Trigonal Bi2SbCl from first principles

Bi2SbCl was modelled from Bi2PCl (R-3m; itself made from BiTe by substitution) by replacing P by Sb.

PBE: plane-wave DFT (Quantum ESPRESSO), gave the structure
PET-MAD-S 1.6: machine-learned potential, relaxed for itself

Computing times, on virtual CPUs of a shared server
Method | k-points | One run
PBE (Quantum ESPRESSO) | 9×9×9 | 3.2 min on 2 CPUs
HSE06 (VASP) | 5×5×5 | not given
PET-MAD-S 1.6 | n/a | under 1 s on 1 CPU
One run is the wall time to compute the 4-atom cell from scratch, at fixed geometry with those k-points, plus any analysis of its bands, orbitals and charges, which differs between methods.

A machine-learned potential finds that this structure, once disturbed, distorts and gains at least 167 meV per atom. The density of states is a broadened average over interpolated bands, and can be 20% or more from the value at the Fermi level itself. The Fermi velocity is from interpolated bands, which at times puts it 10 to 20% too low.

The crystal is trigonal (R-3m). Its primitive cell in extended XYZ format, in Å:
4
Lattice="2.389 4.138 0 -2.389 4.138 0 0 -2.7586 6.1412" pbc="T T T"
Sb 0 0 0
Cl 0 2.759 3.071
Bi 0 0 4.614
Bi 0 5.517 1.527

At 0 K, local-orbital PBE in the program CP2K finds no imaginary vibration at the zone centre, though PET-MAD-S 1.6 finds it unstable against strain.

Property | PBE | PET-MAD-S 1.6
Formation energy (eV/atom) | −0.085 | −0.068
Volume per atom (Å³) | 30.36 | 30.00
Density of states at E_F (states/eV per atom) | 0.70 | n/a
Highest phonon at Γ (cm⁻¹) | n/a | 119
Mean Fermi velocity (10⁵ m/s) | 6.2 | n/a

It has no band gap in PBE, and the states at the Fermi level are mainly Bi p.